Relaxed structures: Ba

The crystal structure of Ba was changed from bcc to fcc, P6/mmm or Cmcm. The composition was held, and the atoms and the lattice relaxed within each structure's symmetry.

Ba (Im-3m), relaxed in PBEsol+D3(BJ) (VASP):
{"group": "Im-3m", "cell": {"a": 4.738}, "sites": [["Ba", "2a", 0, 0, 0]]}

Ba (Im-3m), relaxed in LDA (SIESTA):
{"group": "Im-3m", "cell": {"a": 4.659}, "sites": [["Ba", "2a", 0, 0, 0]]}

Ba (Fm-3m), relaxed in PBEsol+D3(BJ) (VASP):
{"group": "Fm-3m", "cell": {"a": 5.915}, "sites": [["Ba", "4a", 0, 0, 0]]}

Ba (Fm-3m), relaxed in LDA (SIESTA):
{"group": "Fm-3m", "cell": {"a": 5.761}, "sites": [["Ba", "4a", 0, 0, 0]]}

Ba (P6/mmm), unstable to distortion according to a learned potential, relaxed in PBEsol (GPAW) (doubtful):
{"group": "P6/mmm", "cell": {"a": 4.161, "c": 3.837}, "sites": [["Ba", "1a", 0, 0, 0]]}

Ba (P6/mmm), unstable to distortion according to a learned potential, relaxed in PBEsol+D3(BJ) (VASP):
{"group": "P6/mmm", "cell": {"a": 4.012, "c": 3.676}, "sites": [["Ba", "1a", 0, 0, 0]]}

Ba (P6/mmm), unstable to distortion according to a learned potential, relaxed in LDA (SIESTA):
{"group": "P6/mmm", "cell": {"a": 3.776, "c": 3.465}, "sites": [["Ba", "1a", 0, 0, 0]]}

Ba (started in I4/mmm), relaxed in PBEsol+D3(BJ) (VASP):
{"group": "Fmmm", "cell": {"a": 4.721, "b": 6.688, "c": 6.694}, "sites": [["Ba", "4a", 0, 0, 0]]}

Ba (started in I4/mmm), relaxed in r2SCAN (VASP):
{"group": "Fmmm", "cell": {"a": 5.044, "b": 7.161, "c": 7.174}, "sites": [["Ba", "4b", 0, 0, 0.5]]}

Ba (started in I4/mmm), relaxed in LDA (SIESTA):
{"group": "Fmmm", "cell": {"a": 4.647, "b": 6.572, "c": 6.579}, "sites": [["Ba", "4a", 0, 0, 0]]}
